Relaxed structures: Au2In2Sb

In Au2In2Sb, every Sb atom was replaced by Sn or Bi. Each began in the structure of Au2In2Sb, and the atoms and the lattice relaxed within its symmetry.

Au2In2Sn (P3m1), unstable to distortion according to a learned potential, relaxed in r2SCAN (VASP):
{"group": "P3m1", "cell": {"a": 4.408, "c": 7.28}, "sites": [["Au", "1b", "1/3", "2/3", 0.0152], ["Au", "1c", "2/3", "1/3", 0.1929], ["In", "1a", 0, 0, 0.3395], ["In", "1c", "2/3", "1/3", 0.6009], ["Sn", "1a", 0, 0, 0.8515]]}

Au2In2Sn (P3m1), unstable to distortion according to a learned potential, relaxed in PBEsol (VASP):
{"group": "P3m1", "cell": {"a": 4.441, "c": 6.958}, "sites": [["Au", "1b", "1/3", "2/3", 0.0174], ["Au", "1c", "2/3", "1/3", 0.1876], ["In", "1a", 0, 0, 0.3362], ["In", "1c", "2/3", "1/3", 0.6044], ["Sn", "1a", 0, 0, 0.8544]]}

Au2In2Bi (P3m1), unstable to distortion according to a learned potential, relaxed in r2SCAN (VASP):
{"group": "P3m1", "cell": {"a": 4.491, "c": 7.268}, "sites": [["Au", "1b", "1/3", "2/3", 0.04], ["Au", "1c", "2/3", "1/3", 0.2021], ["Bi", "1a", 0, 0, 0.8313], ["In", "1a", 0, 0, 0.3335], ["In", "1c", "2/3", "1/3", 0.5932]]}

Au2In2Bi (P3m1), unstable to distortion according to a learned potential, relaxed in PBEsol (VASP):
{"group": "P3m1", "cell": {"a": 4.451, "c": 7.207}, "sites": [["Au", "1b", "1/3", "2/3", 0.0396], ["Au", "1c", "2/3", "1/3", 0.1944], ["Bi", "1a", 0, 0, 0.8448], ["In", "1a", 0, 0, 0.3331], ["In", "1c", "2/3", "1/3", 0.588]]}

Au2In2Bi (P3m1), held on the lattice of Au2In2Sb, relaxed in r2SCAN (VASP):
{"group": "P3m1", "cell": {"a": 4.469, "c": 7.089}, "sites": [["Au", "1b", "1/3", "2/3", 0.0403], ["Au", "1c", "2/3", "1/3", 0.2], ["Bi", "1a", 0, 0, 0.8288], ["In", "1a", 0, 0, 0.3361], ["In", "1c", "2/3", "1/3", 0.5947]]}

Au2In2Bi (P3m1), held on the lattice of Au2In2Sb, relaxed in PBEsol (VASP):
{"group": "P3m1", "cell": {"a": 4.406, "c": 7.093}, "sites": [["Au", "1b", "1/3", "2/3", 0.039], ["Au", "1c", "2/3", "1/3", 0.1937], ["Bi", "1a", 0, 0, 0.8406], ["In", "1a", 0, 0, 0.3376], ["In", "1c", "2/3", "1/3", 0.5891]]}
